Relaxed structures: BaTaSbO6

In BaTaSbO6, every Ta atom was replaced by V or Nb. Each began in the structure of BaTaSbO6, and the atoms and the lattice relaxed within its symmetry.

BaTaSbO6 (P312), relaxed in r2SCAN (VASP):
{"group": "P312", "cell": {"a": 5.37, "c": 5.701}, "sites": [["Ba", "1a", 0, 0, 0], ["O", "6l", 0.0009, 0.3922, 0.3044], ["Sb", "1d", "1/3", "2/3", 0.5], ["Ta", "1f", "2/3", "1/3", 0.5]]}

BaTaSbO6 (P312), relaxed in MS2 (GPAW):
{"group": "P312", "cell": {"a": 5.356, "c": 5.738}, "sites": [["Ba", "1a", 0, 0, 0], ["O", "6l", 0.001, 0.3931, 0.3046], ["Sb", "1d", "1/3", "2/3", 0.5], ["Ta", "1f", "2/3", "1/3", 0.5]]}

BaVSbO6 (P312), relaxed in PBEsol (GPAW):
{"group": "P312", "cell": {"a": 5.201, "c": 5.679}, "sites": [["Ba", "1a", 0, 0, 0], ["O", "6l", 0.403, 0.0139, 0.3062], ["Sb", "1d", "1/3", "2/3", 0.5], ["V", "1f", "2/3", "1/3", 0.5]]}

BaNbSbO6 (P312), relaxed in r2SCAN (VASP):
{"group": "P312", "cell": {"a": 5.371, "c": 5.69}, "sites": [["Ba", "1a", 0, 0, 0], ["Nb", "1f", "2/3", "1/3", 0.5], ["O", "6l", 0.001, 0.393, 0.304], ["Sb", "1d", "1/3", "2/3", 0.5]]}

BaNbSbO6 (P312), relaxed in PBEsol (GPAW):
{"group": "P312", "cell": {"a": 5.354, "c": 5.667}, "sites": [["Ba", "1a", 0, 0, 0], ["Nb", "1f", "2/3", "1/3", 0.5], ["O", "6l", 0.3927, 0.0003, 0.3028], ["Sb", "1d", "1/3", "2/3", 0.5]]}

BaNbSbO6 (P312), relaxed in MS2 (GPAW):
{"group": "P312", "cell": {"a": 5.356, "c": 5.725}, "sites": [["Ba", "1a", 0, 0, 0], ["Nb", "1f", "2/3", "1/3", 0.5], ["O", "6l", 0.0007, 0.3939, 0.3045], ["Sb", "1d", "1/3", "2/3", 0.5]]}

BaVSbO6 (P312), held on the lattice of BaTaSbO6, relaxed in r2SCAN (VASP):
{"group": "P312", "cell": {"a": 5.369, "c": 5.702}, "sites": [["Ba", "1a", 0, 0, 0], ["O", "6l", 0.4074, 0.014, 0.3102], ["Sb", "1d", "1/3", "2/3", 0.5], ["V", "1f", "2/3", "1/3", 0.5]]}

BaVSbO6 (P312), held on the lattice of BaTaSbO6, relaxed in PBEsol (GPAW):
{"group": "P312", "cell": {"a": 5.361, "c": 5.679}, "sites": [["Ba", "1a", 0, 0, 0], ["O", "6l", 0.4068, 0.0141, 0.3085], ["Sb", "1d", "1/3", "2/3", 0.5], ["V", "1f", "2/3", "1/3", 0.5]]}
